Relaxed structures: Ba2SnTe5

In Ba2SnTe5, every Ba atom was replaced by Ca or Sr. Each began in the structure of Ba2SnTe5, and the atoms and the lattice relaxed within its symmetry.

Ba2SnTe5 (Cm), relaxed in PBEsol (GPAW):
{"group": "Cm", "cell": {"a": 8.714, "b": 11.553, "c": 7.261, "beta": 126.36}, "sites": [["Ba", "4b", 0.0004, 0.2461, 0.9997], ["Sn", "2a", 0.4059, 0.5, 0.4577], ["Te", "2a", 0.0549, 0.5, 0.4491], ["Te", "2a", 0.2358, 0.5, 0.9853], ["Te", "2a", 0.2484, 0, 0.9732], ["Te", "4b", 0.0033, 0.2435, 0.4999]]}

Sr2SnTe5 (Cm), unstable to distortion according to a learned potential, relaxed in PBEsol (GPAW):
{"group": "Cm", "cell": {"a": 8.316, "b": 11.497, "c": 7.058, "beta": 125.04}, "sites": [["Sn", "2a", 0.412, 0.5, 0.47], ["Sr", "4b", 0.4977, 0.2507, 0.9908], ["Te", "2a", 0.0492, 0.5, 0.4619], ["Te", "2a", 0.2458, 0, 0.9727], ["Te", "2a", 0.2468, 0.5, 0.9909], ["Te", "4b", 0.0016, 0.2442, 0.4938]]}

Ca2SnTe5 (Cm), held on the lattice of Ba2SnTe5, relaxed in r2SCAN (VASP):
{"group": "Cm", "cell": {"a": 8.929, "b": 11.706, "c": 7.449, "beta": 125.77}, "sites": [["Ca", "4b", 0.456, 0.2009, 0.9081], ["Sn", "2a", 0.4017, 0.5, 0.4649], ["Te", "2a", 0.0739, 0.5, 0.469], ["Te", "2a", 0.2394, 0.5, 0.0108], ["Te", "2a", 0.2778, 0, 0.0267], ["Te", "4b", 0.0238, 0.2323, 0.5384]]}

Ca2SnTe5 (Cm), held on the lattice of Ba2SnTe5, relaxed in PBEsol (GPAW):
{"group": "Cm", "cell": {"a": 8.714, "b": 11.552, "c": 7.261, "beta": 126.36}, "sites": [["Ca", "4b", 0.4661, 0.2087, 0.9247], ["Sn", "2a", 0.412, 0.5, 0.4802], ["Te", "2a", 0.0653, 0.5, 0.4718], ["Te", "2a", 0.2406, 0.5, 0.0079], ["Te", "2a", 0.2584, 0, 0.9997], ["Te", "4b", 0.0219, 0.2425, 0.5276]]}
